Magnetic moments of K2NiGaF7 (Imma)

The starting structure is that of Na2MgAlF7 (Ima2), with Mg replaced by Ni, Na replaced by K, and Al replaced by Ga.

VASP relaxed the atoms and the lattice in PBE+U, with PBE PAW potentials (F, K_sv, Ni_pv, Ga_d), a 520 eV cutoff, Gaussian smearing of 0.05 eV, U = 6.2 eV on Ni d and 4×4×4 k-points along the computed cell's own vectors. r2SCAN was run once at that geometry, with no U, from the same starting spins. The spins are collinear and spin–orbit coupling is left out, so no moment has an orbital part. An atom's moment is the part within a sphere round it, so the atoms' moments needn't add up to the cell's. In a test, such moments on V to Ni lay typically 0.2 to 0.4 μB from measured ordered moments. In a test, a search of spin orders like the one below ended with antiparallel spins for three in four known antiferromagnets, and with parallel ones for seven in eight ferromagnets.

Computing times, on virtual CPUs of a shared Intel Xeon server
Method | k-points | Work | Runs | Total CPU time
PBE+U (VASP) | 4×4×4 | 1 cell of 22 atoms, relaxed | 5 | 5.5 h
r2SCAN (VASP) | 4×4×4 | 1 cell of 22 atoms, fixed geometry | 1 | 2.6 h
A total includes any relaxation, mostly from another method's geometry, and further runs for band edges, spin states, other properties or references, whose cells and meshes can differ.

The PBE+U formation energy is against the pure elements, each relaxed by the same method but with no U on Ni. It includes the fitted corrections of Wang et al. (2021) that the Materials Project uses: −0.462 eV for each F and −2.541 eV for each Ni. In a test on known compounds, such values lay typically 0.05 eV per atom from measured enthalpies, and over 0.18 in one case of ten. It doesn't show whether the crystal is stable against other compounds.

Property | Method and value
Net spin moment of the 22-atom cell | PBE+U gives 0.00 μB, r2SCAN gives 0.00 μB
Formation energy | PBE+U gives −2.885 eV/atom
Volume | PBE+U gives 14.64 Å³ per atom

In PBE+U the state given has antiparallel spins that cancel, and a gap at the computed k-points. Its spins started with sizes of 3 μB on Ni. The crystal was first relaxed from a start with parallel spins, and one other pattern of signs was then tried at that geometry. That lay 6 meV per atom of Ni below the first state, so it was relaxed in its turn and is the one given. The first had parallel spins, with a net moment of 4.00 μB for this cell. So small a difference leaves the true order open. The relaxation kept the symmetry of the atoms and their starting spins. Any distortions of under 0.02 Å were then averaged out. The crystal started in the space group Ima2 and ended in Imma. That change may belong to this one state at 0 K, and need not be seen in a sample.

The crystal is orthorhombic (Imma). Its 22-atom cell in fractional coordinates:
a, b, c = 7.651, 7.651, 7.651 Å; α, β, γ = 92.27°, 116.8°, 120.64°
F 0.523 0.9832 0.3105
F 0.6728 0.2125 0.6895
F 0.6728 0.4832 0.9602
F 0.523 0.7125 0.0398
F 0.1499 0.6102 0.3105
F 0.2997 0.8395 0.6895
F 0.2997 0.1102 0.9602
F 0.1499 0.3395 0.0398
F 0.0646 0.6614 0.9033
F 0.7581 0.1614 0.0967
F 0.6179 0.4975 0.2926
F 0.2048 0.3252 0.7074
F 0.2048 0.9975 0.3796
F 0.6179 0.8252 0.6204
K 0.9114 0.9114 0.5
K 0.4114 0.4114 0.5
K 0.9114 0.9114 0
K 0.9114 0.4114 0.5
Ni 0.9114 0.4114 0
Ni 0.4114 0.9114 0
Ga 0.4114 0.4114 0
Ga 0.4114 0.9114 0.5

Spin moments in μB, in the same order of atoms:
PBE+U: −0.02 0.02 0.02 −0.02 0.02 −0.02 −0.02 0.02 0.00 0.00 0.00 0.00 0.00 0.00 0.00 0.00 0.00 0.00 1.85 −1.85 0.00 0.00
r2SCAN: −0.03 0.03 0.03 −0.03 0.03 −0.03 −0.03 0.03 0.00 0.00 0.00 0.00 0.00 0.00 0.00 0.00 0.00 0.00 1.77 −1.77 0.00 0.00